Crystal record: In3GaSb3As (Pm)

In3GaSb3As was built from InAs (P42/mnm) by replacing 25% of the In by Ga in an ordered pattern, then replacing 75% of the As by Sb in an ordered pattern.

Method
Our DFT code relaxed the cell in PBEsol, with our DFT code's soft PAW datasets, plane waves to 420 eV, Gaussian smearing of 0.02 eV. A copy was also relaxed with the hybrid HSE06 (our DFT code) and the hybrid HISS+SOC (our DFT code).

Computing times, on virtual CPUs of a shared AMD EPYC server
Method | k-points | One run
PBEsol (our DFT code) | 4×4×6 | 50 s on 1 CPU
r2SCAN (VASP) | 4×4×6 | not given
HSE06 (our DFT code) | 3×3×4 | 69 s on 2 CPUs
HISS+SOC (our DFT code) | 3×3×4 | 4.1 min on 6 CPUs
One run is the wall time to compute the 8-atom cell from scratch, at fixed geometry with those k-points, plus any analysis of its bands, orbitals and charges, which differs between methods. Semilocal runs correct the energies, forces and stresses of HSE06 (our DFT code) and HISS+SOC (our DFT code) for a coarse k-mesh, and a single run's time leaves them out.

HISS is a doubly range-separated hybrid on PBE, with exact exchange only at middle range. The HSE06 k-mesh is coarse, which can put its gap about 0.1 eV off. A review of the runs doubts the band gap, volume per atom and formation energy from r2SCAN (VASP), as this method may have relaxed the cell to another structure than the given one.

Structure
data_In3GaSb3As
_symmetry_space_group_name_H-M 'Pm'
_symmetry_Int_Tables_number 6
_cell_length_a 7.647
_cell_length_b 4.478
_cell_length_c 7.769
_cell_angle_alpha 90
_cell_angle_beta 90.05
_cell_angle_gamma 90
loop_
_atom_site_label
_atom_site_fract_x
_atom_site_fract_y
_atom_site_fract_z
As1 0.1734 0 0.8207
Sb1 0.8082 0 0.1596
Sb2 0.3102 0.5 0.3274
Sb3 0.6979 0.5 0.6904
Ga1 0.843 0 0.8171
In1 0.1741 0 0.1652
In2 0.3164 0.5 0.6948
In3 0.6769 0.5 0.3247

Properties
Method | Band gap (eV) | Formation energy (eV/atom) | Volume per atom (Å³) | Harmonic-mean electron mass (m_e)
PBEsol | 0.06 | −0.028 | 33.25 | n/a
HSE06 | 0.26 | −0.177 | 33.49 | n/a
HISS+SOC | 0.40 | n/a | 32.78 | 0.048

The PBEsol gap is so narrow that the bands may be crossed or inverted. PBEsol in the program GPAW has no result, as its relaxation didn't settle in 14 steps. Local-orbital LDA in the program CP2K has no result, as it relaxes the crystal to another structure.

Stability
At 0 K, PBEsol finds a vibration that is very soft or unstable. Its PBEsol energy of mixing from In3GaAs4 and In3GaSb4 in the Amm2 structure is +10 meV/atom.